Relaxed structures: BaS

In BaS, a fraction x of the S atoms was replaced by O. Every composition used one cell of 8 atoms with 4 of these sites, and the atoms and the lattice relaxed.

Ba4S3O (Pm-3m), unstable to distortion according to a learned potential, relaxed in LDA (ABINIT):
{"group": "Pm-3m", "cell": {"a": 6.135}, "sites": [["Ba", "1a", 0, 0, 0], ["Ba", "3c", 0, 0.5, 0.5], ["O", "1b", 0.5, 0.5, 0.5], ["S", "3d", 0, 0, 0.5]]}

Ba2SO (P4/mmm), relaxed in PBEsol (VASP):
{"group": "P4/mmm", "cell": {"a": 4.239, "c": 6.002}, "sites": [["Ba", "1a", 0, 0, 0], ["Ba", "1d", 0.5, 0.5, 0.5], ["O", "1b", 0, 0, 0.5], ["S", "1c", 0.5, 0.5, 0]]}

Ba2SO (P4/mmm), relaxed in LDA (ABINIT):
{"group": "P4/mmm", "cell": {"a": 4.208, "c": 5.958}, "sites": [["Ba", "1a", 0, 0, 0], ["Ba", "1d", 0.5, 0.5, 0.5], ["O", "1b", 0, 0, 0.5], ["S", "1c", 0.5, 0.5, 0]]}

Ba4SO3 (Pm-3m), unstable to distortion according to a learned potential, relaxed in PBEsol (VASP):
{"group": "Pm-3m", "cell": {"a": 5.771}, "sites": [["Ba", "1b", 0.5, 0.5, 0.5], ["Ba", "3d", 0, 0, 0.5], ["O", "3c", 0, 0.5, 0.5], ["S", "1a", 0, 0, 0]]}

Ba4SO3 (Pm-3m), unstable to distortion according to a learned potential, relaxed in LDA (ABINIT):
{"group": "Pm-3m", "cell": {"a": 5.729}, "sites": [["Ba", "1b", 0.5, 0.5, 0.5], ["Ba", "3d", 0, 0, 0.5], ["O", "3c", 0, 0.5, 0.5], ["S", "1a", 0, 0, 0]]}
